Relaxed structures: WMoN2

One point defect at a time was put into WMoN2: N vacancy; W vacancy. The perfect cell has 32 atoms. Its lattice was held, and the atoms relaxed.

A neutral N vacancy in WMoN2 (P63/mmc), 32-atom cell, relaxed in r2SCAN (VASP):
{"group": "P3m1", "cell": {"a": 5.706, "c": 11.492}, "sites": [["Mo", "1b", "1/3", "2/3", 0.0009], ["Mo", "1b", "1/3", "2/3", 0.4977], ["Mo", "3d", 0.3253, 0.1627, 0.4975], ["Mo", "3d", 0.3379, 0.1689, 0.0015], ["N", "1a", 0, 0, 0.1335], ["N", "1c", "2/3", "1/3", 0.6313], ["N", "1c", "2/3", "1/3", 0.8676], ["N", "3d", 0.0028, 0.5014, 0.1312], ["N", "3d", 0.1656, 0.3313, 0.6309], ["N", "3d", 0.1667, 0.3333, 0.8672], ["N", "3d", 0.5006, 0.0012, 0.3696], ["W", "1b", "1/3", "2/3", 0.2505], ["W", "1b", "1/3", "2/3", 0.7486], ["W", "3d", 0.3309, 0.1654, 0.2528], ["W", "3d", 0.3333, 0.1667, 0.7494]]}

A neutral W vacancy in WMoN2 (P63/mmc), 32-atom cell, relaxed in r2SCAN (VASP):
{"group": "P-6m2", "cell": {"a": 5.706, "c": 11.492}, "sites": [["Mo", "2g", 0, 0, 0.2315], ["Mo", "6n", 0.5024, 0.0048, 0.2469], ["N", "2h", "1/3", "2/3", 0.3815], ["N", "2i", "2/3", "1/3", 0.1147], ["N", "6n", 0.1676, 0.3352, 0.1222], ["N", "6n", 0.3342, 0.1671, 0.3836], ["W", "1b", 0, 0, 0.5], ["W", "3j", 0.0029, 0.5015, 0], ["W", "3k", 0.5008, 0.0016, 0.5]]}

A neutral W vacancy in WMoN2 (P63/mmc), 32-atom cell, relaxed in PBEsol (VASP):
{"group": "P-6m2", "cell": {"a": 5.681, "c": 11.377}, "sites": [["Mo", "2g", 0, 0, 0.2337], ["Mo", "6n", 0.5008, 0.0015, 0.2474], ["N", "2h", "1/3", "2/3", 0.3805], ["N", "2i", "2/3", "1/3", 0.1161], ["N", "6n", 0.1673, 0.3346, 0.1225], ["N", "6n", 0.3339, 0.1669, 0.3819], ["W", "1b", 0, 0, 0.5], ["W", "3j", 0.003, 0.5015, 0], ["W", "3k", 0.5007, 0.0015, 0.5]]}
